Relaxed structures: Co5Al4Ge

A uniaxial stress strained Co5Al4Ge along [001]. Positive strain is tensile. Indices refer to the conventional cell of the ordered crystal (P4/mmm). The atoms and the rest of the lattice relaxed, so that the only stress is the imposed one.

Co5Al4Ge (P4/mmm), spin-polarized, relaxed in r2SCAN (our DFT code):
{"group": "P4/mmm", "cell": {"a": 2.849, "c": 14.104}, "sites": [["Al", "2h", 0.5, 0.5, 0.0997], ["Al", "2h", 0.5, 0.5, 0.2979], ["Co", "1a", 0, 0, 0], ["Co", "2g", 0, 0, 0.1991], ["Co", "2g", 0, 0, 0.4029], ["Ge", "1d", 0.5, 0.5, 0.5]]}

Co5Al4Ge (P4/mmm), spin-polarized, relaxed in BEEF-vdW (VASP):
{"group": "P4/mmm", "cell": {"a": 2.868, "c": 14.354}, "sites": [["Al", "2h", 0.5, 0.5, 0.0994], ["Al", "2h", 0.5, 0.5, 0.2978], ["Co", "1a", 0, 0, 0], ["Co", "2g", 0, 0, 0.1988], ["Co", "2g", 0, 0, 0.4015], ["Ge", "1d", 0.5, 0.5, 0.5]]}

Co5Al4Ge (P4/mmm), -0.5% uniaxial strain along [001], spin-polarized, relaxed in r2SCAN (our DFT code):
{"group": "P4/mmm", "cell": {"a": 2.854, "c": 14.032}, "sites": [["Al", "2h", 0.5, 0.5, 0.0997], ["Al", "2h", 0.5, 0.5, 0.2979], ["Co", "1a", 0, 0, 0], ["Co", "2g", 0, 0, 0.1992], ["Co", "2g", 0, 0, 0.4029], ["Ge", "1d", 0.5, 0.5, 0.5]]}

Co5Al4Ge (P4/mmm), -0.5% uniaxial strain along [001], spin-polarized, relaxed in PBEsol (our DFT code):
{"group": "P4/mmm", "cell": {"a": 2.838, "c": 14.084}, "sites": [["Al", "2h", 0.5, 0.5, 0.0997], ["Al", "2h", 0.5, 0.5, 0.2984], ["Co", "1a", 0, 0, 0], ["Co", "2g", 0, 0, 0.1998], ["Co", "2g", 0, 0, 0.4033], ["Ge", "1d", 0.5, 0.5, 0.5]]}

Co5Al4Ge (P4/mmm), +0.5% uniaxial strain along [001], spin-polarized, relaxed in r2SCAN (our DFT code):
{"group": "P4/mmm", "cell": {"a": 2.845, "c": 14.173}, "sites": [["Al", "2h", 0.5, 0.5, 0.0997], ["Al", "2h", 0.5, 0.5, 0.2978], ["Co", "1a", 0, 0, 0], ["Co", "2g", 0, 0, 0.199], ["Co", "2g", 0, 0, 0.4029], ["Ge", "1d", 0.5, 0.5, 0.5]]}

Co5Al4Ge (P4/mmm), +0.5% uniaxial strain along [001], spin-polarized, relaxed in PBEsol (our DFT code):
{"group": "P4/mmm", "cell": {"a": 2.828, "c": 14.226}, "sites": [["Al", "2h", 0.5, 0.5, 0.0996], ["Al", "2h", 0.5, 0.5, 0.2982], ["Co", "1a", 0, 0, 0], ["Co", "2g", 0, 0, 0.1995], ["Co", "2g", 0, 0, 0.4032], ["Ge", "1d", 0.5, 0.5, 0.5]]}

Co5Al4Ge (P4/mmm), +1% uniaxial strain along [001], spin-polarized, relaxed in r2SCAN (our DFT code):
{"group": "P4/mmm", "cell": {"a": 2.84, "c": 14.244}, "sites": [["Al", "2h", 0.5, 0.5, 0.0998], ["Al", "2h", 0.5, 0.5, 0.2978], ["Co", "1a", 0, 0, 0], ["Co", "2g", 0, 0, 0.1989], ["Co", "2g", 0, 0, 0.4029], ["Ge", "1d", 0.5, 0.5, 0.5]]}

Co5Al4Ge (P4/mmm), +1% uniaxial strain along [001], spin-polarized, relaxed in PBEsol (our DFT code):
{"group": "P4/mmm", "cell": {"a": 2.823, "c": 14.297}, "sites": [["Al", "2h", 0.5, 0.5, 0.0995], ["Al", "2h", 0.5, 0.5, 0.2981], ["Co", "1a", 0, 0, 0], ["Co", "2g", 0, 0, 0.1994], ["Co", "2g", 0, 0, 0.4032], ["Ge", "1d", 0.5, 0.5, 0.5]]}

Co5Al4Ge (P4/mmm), +1% uniaxial strain along [001], spin-polarized, relaxed in BEEF-vdW (VASP):
{"group": "P4/mmm", "cell": {"a": 2.859, "c": 14.493}, "sites": [["Al", "2h", 0.5, 0.5, 0.0993], ["Al", "2h", 0.5, 0.5, 0.2977], ["Co", "1a", 0, 0, 0], ["Co", "2g", 0, 0, 0.1987], ["Co", "2g", 0, 0, 0.4015], ["Ge", "1d", 0.5, 0.5, 0.5]]}

Co5Al4Ge (P4/mmm), +1% uniaxial strain along [001], other dimensions held, spin-polarized, relaxed in r2SCAN (our DFT code):
{"group": "P4/mmm", "cell": {"a": 2.849, "c": 14.244}, "sites": [["Al", "2h", 0.5, 0.5, 0.0997], ["Al", "2h", 0.5, 0.5, 0.2978], ["Co", "1a", 0, 0, 0], ["Co", "2g", 0, 0, 0.199], ["Co", "2g", 0, 0, 0.403], ["Ge", "1d", 0.5, 0.5, 0.5]]}

Co5Al4Ge (P4/mmm), +1% uniaxial strain along [001], other dimensions held, spin-polarized, relaxed in PBEsol (our DFT code):
{"group": "P4/mmm", "cell": {"a": 2.833, "c": 14.297}, "sites": [["Al", "2h", 0.5, 0.5, 0.0995], ["Al", "2h", 0.5, 0.5, 0.2981], ["Co", "1a", 0, 0, 0], ["Co", "2g", 0, 0, 0.1994], ["Co", "2g", 0, 0, 0.4033], ["Ge", "1d", 0.5, 0.5, 0.5]]}
